Computed properties of Mg2InN (Cmcm)

Mg2InN was built from Ca2InN (Cmcm) by replacing Ca by Mg.

We optimised the atoms and lattice with plane-wave PBE in VASP, keeping the symmetry. For comparison we relaxed it with the machine-learned potential PET-MAD-S 1.6.

Computing times, on virtual CPUs of a shared server
Method | k-points | One run
PBE (VASP) | 12×9×12 | 3.4 min on 4 CPUs
PET-MAD-S 1.6 | n/a | under 1 s on 1 CPU
One run is the wall time to compute the 8-atom cell from scratch, at fixed geometry with those k-points, plus any analysis of its bands, orbitals and charges, which differs between methods.

A machine-learned potential finds that this structure, once disturbed, distorts and gains at least 21 meV per atom. The density of states is a broadened average over interpolated bands, and can be 20% or more from the value at the Fermi level itself.

data_Mg2InN
_symmetry_space_group_name_H-M 'Cmcm'
_symmetry_Int_Tables_number 63
_cell_length_a 3.249
_cell_length_b 20.373
_cell_length_c 4.206
_cell_angle_alpha 90
_cell_angle_beta 90
_cell_angle_gamma 90
loop_
_atom_site_label
_atom_site_fract_x
_atom_site_fract_y
_atom_site_fract_z
N1 0 0.2034 0.75
Mg1 0 0.2255 0.25
Mg2 0 0.3636 0.25
In1 0 0.0513 0.25

Formation energy (eV/atom): PBE gives −0.448, PET-MAD-S 1.6 gives −0.574
Volume per atom (Å³): PBE gives 17.40, PET-MAD-S 1.6 gives 16.88
Density of states at E_F (states/eV per atom): PBE gives 0.16

It has no band gap in PBE. Local-orbital LDA in the program SIESTA disagrees on the formation energy, giving −0.744 eV/atom.

At 0 K, PET-MAD-S 1.6 finds almost no stiffness against one strain.